Relaxed structures: Hg5Se2Te3

The amount of Al in Hg5Se2Te3 was varied, by putting it in place of one Hg atom (site 3 of 3) in cells of 20 and 10 atoms. In each cell the atoms and the lattice relaxed.

Al substituting for Hg (site 3 of 3) in Hg5Se2Te3 (Imm2), 10% Al, relaxed in PBE (GPAW):
20
Lattice="-4.6183 0 -6.4617 -4.5981 0 6.4474 2.3092 11.4145 3.2309" pbc="T T T"
Al -4.625 0 -6.288
Se -4.621 2.019 -4.894
Hg -2.327 7.075 -3.247
Te -2.317 4.617 -1.678
Se -2.312 9.395 -1.663
Te -7.057 0 -1.461
Te -2.155 0 -1.47
Hg -4.675 9.176 -0.111
Hg -0.018 4.34 -0.016
Hg -4.584 4.481 0.044
Hg -4.6 0 0.088
Se -4.608 2.252 1.592
Te -0.008 6.797 1.553
Te -4.577 6.897 1.591
Hg -2.365 2.239 3.119
Hg -6.864 2.28 3.131
Hg -2.275 6.934 3.274
Te -2.268 4.518 4.822
Se -2.298 9.162 4.823
Hg -4.555 9.135 6.362

Al substituting for Hg (site 3 of 3) in Hg5Se2Te3 (Imm2), 20% Al, relaxed in PBE (GPAW):
10
Lattice="-4.5879 0 0 0 0 -6.5206 2.294 -11.306 -3.2603" pbc="T T T"
Se -2.294 -9.289 -8.211
Hg 0 -9.1 -6.619
Hg 0 -4.341 -6.548
Al 0 0 -6.3
Te 0 -6.777 -4.969
Se 0 -2.017 -4.951
Hg -2.294 -2.206 -3.358
Hg -2.294 -6.965 -3.287
Te -2.294 -4.529 -1.709
Te -2.294 0 -1.322
